Relaxed structures: In3GaTeSe3

In In3GaTeSe3, one In atom in 12 (next to 1 In and 3 Te) was replaced by Si, Ge or Hg. All runs used one cell of 32 atoms, in which the atoms and the lattice relaxed.

Si substituting for In (next to 1 In and 3 Te) in In3GaTeSe3 (P3m1), 1 in 12, relaxed in PBE+D3(BJ) (VASP) (doubtful):
{"group": "P3m1", "cell": {"a": 8.048, "c": 16.523}, "sites": [["Ga", "1a", 0, 0, 0.9116], ["Ga", "3d", 0.5016, 0.0033, 0.9108], ["In", "1a", 0, 0, 0.0705], ["In", "1b", "1/3", "2/3", 0.5775], ["In", "3d", 0.3144, 0.1572, 0.4291], ["In", "3d", 0.327, 0.1635, 0.5971], ["In", "3d", 0.5021, 0.0042, 0.0706], ["Se", "1a", 0, 0, 0.679], ["Se", "1c", "2/3", "1/3", 0.1545], ["Se", "1c", "2/3", "1/3", 0.8439], ["Se", "3d", 0.0124, 0.5062, 0.6662], ["Se", "3d", 0.1664, 0.3329, 0.8483], ["Se", "3d", 0.1673, 0.3346, 0.1488], ["Si", "1b", "1/3", "2/3", 0.4138], ["Te", "1a", 0, 0, 0.3226], ["Te", "3d", 0.0095, 0.5048, 0.3379]]}

Ge substituting for In (next to 1 In and 3 Te) in In3GaTeSe3 (P3m1), 1 in 12, spin-polarized, relaxed in PBE+D3(BJ) (VASP) (doubtful):
{"group": "P3m1", "cell": {"a": 8.066, "c": 16.612}, "sites": [["Ga", "1a", 0, 0, 0.9116], ["Ga", "3d", 0.5005, 0.001, 0.9118], ["Ge", "1b", "1/3", "2/3", 0.4152], ["In", "1a", 0, 0, 0.0701], ["In", "1b", "1/3", "2/3", 0.585], ["In", "3d", 0.3263, 0.1632, 0.4283], ["In", "3d", 0.332, 0.166, 0.5954], ["In", "3d", 0.5008, 0.0015, 0.0703], ["Se", "1a", 0, 0, 0.6733], ["Se", "1c", "2/3", "1/3", 0.15], ["Se", "1c", "2/3", "1/3", 0.8472], ["Se", "3d", 0.0039, 0.502, 0.6693], ["Se", "3d", 0.167, 0.334, 0.1479], ["Se", "3d", 0.1672, 0.3344, 0.8487], ["Te", "1a", 0, 0, 0.3301], ["Te", "3d", 0.0007, 0.5003, 0.3342]]}

Hg substituting for In (next to 1 In and 3 Te) in In3GaTeSe3 (P3m1), 1 in 12, spin-polarized, relaxed in PBE+D3(BJ) (VASP):
{"group": "P3m1", "cell": {"a": 8.019, "c": 16.731}, "sites": [["Ga", "1a", 0, 0, 0.9114], ["Ga", "3d", 0, 0.5, 0.9118], ["Hg", "1b", "1/3", "2/3", 0.439], ["In", "1a", 0, 0, 0.0684], ["In", "1b", "1/3", "2/3", 0.5981], ["In", "3d", 0.3372, 0.1686, 0.592], ["In", "3d", 0.3407, 0.1704, 0.4254], ["In", "3d", 0.5003, 0.0007, 0.0688], ["Se", "1a", 0, 0, 0.6673], ["Se", "1c", "2/3", "1/3", 0.1469], ["Se", "1c", "2/3", "1/3", 0.8481], ["Se", "3d", 0.1665, 0.3331, 0.1462], ["Se", "3d", 0.1667, 0.3334, 0.8475], ["Se", "3d", 0.5021, 0.0041, 0.673], ["Te", "1a", 0, 0, 0.3349], ["Te", "3d", 0.0071, 0.5035, 0.3306]]}
